Relaxed structures: InGaMgO4

One point defect at a time was put into InGaMgO4: Ga vacancy; In-on-Ga antisite; Ga interstitial. The perfect cell has 28 atoms. Its lattice was held, and the atoms relaxed.

A neutral Ga vacancy in InGaMgO4 (R3m), 28-atom cell, spin-polarized, relaxed in LDA (Quantum ESPRESSO):
{"group": "R3m", "cell": {"a": 6.616, "c": 25.012}, "sites": [["Ga", "9b", 0.1673, 0.3345, 0.1195], ["In", "3a", 0, 0, 0.9988], ["In", "9b", 0.0008, 0.5004, 0.0021], ["Mg", "3a", 0, 0, 0.2147], ["Mg", "9b", 0.0015, 0.5008, 0.213], ["O", "3a", 0, 0, 0.1242], ["O", "3a", 0, 0, 0.2941], ["O", "3a", 0, 0, 0.7091], ["O", "3a", 0, 0, 0.882], ["O", "9b", 0.0012, 0.5006, 0.8661], ["O", "9b", 0.0028, 0.5014, 0.7094], ["O", "9b", 0.0049, 0.5025, 0.2937], ["O", "9b", 0.0118, 0.5059, 0.1261]]}

A neutral In-on-Ga antisite in InGaMgO4 (R3m), 28-atom cell, relaxed in LDA (Quantum ESPRESSO):
{"group": "R3m", "cell": {"a": 6.616, "c": 25.012}, "sites": [["Ga", "9b", 0.0008, 0.5004, 0.7875], ["In", "3a", 0, 0, 0.0009], ["In", "3a", 0, 0, 0.787], ["In", "9b", 0.0021, 0.5011, 0.0002], ["Mg", "3a", 0, 0, 0.2158], ["Mg", "9b", 0.0034, 0.5017, 0.2164], ["O", "3a", 0, 0, 0.124], ["O", "3a", 0, 0, 0.2941], ["O", "3a", 0, 0, 0.7061], ["O", "3a", 0, 0, 0.8701], ["O", "9b", 0.0012, 0.5006, 0.7108], ["O", "9b", 0.003, 0.5015, 0.866], ["O", "9b", 0.0206, 0.5103, 0.1253], ["O", "9b", 0.1669, 0.3338, 0.6277]]}

A neutral Ga interstitial in InGaMgO4 (R3m), 28-atom cell, relaxed in LDA (Quantum ESPRESSO):
{"group": "R3m", "cell": {"a": 6.616, "c": 25.012}, "sites": [["Ga", "3a", 0, 0, 0.2849], ["Ga", "3a", 0, 0, 0.545], ["Ga", "9b", 0.1736, 0.3471, 0.6236], ["In", "3a", 0, 0, 0.4543], ["In", "9b", 0.1677, 0.3354, 0.8337], ["Mg", "3a", 0, 0, 0.7193], ["Mg", "9b", 0.0166, 0.5083, 0.7113], ["O", "3a", 0, 0, 0.2105], ["O", "3a", 0, 0, 0.3723], ["O", "3a", 0, 0, 0.62], ["O", "3a", 0, 0, 0.796], ["O", "9b", 0.0113, 0.5056, 0.3653], ["O", "9b", 0.0414, 0.5207, 0.7879], ["O", "9b", 0.172, 0.3441, 0.9624], ["O", "9b", 0.1774, 0.3549, 0.5491]]}
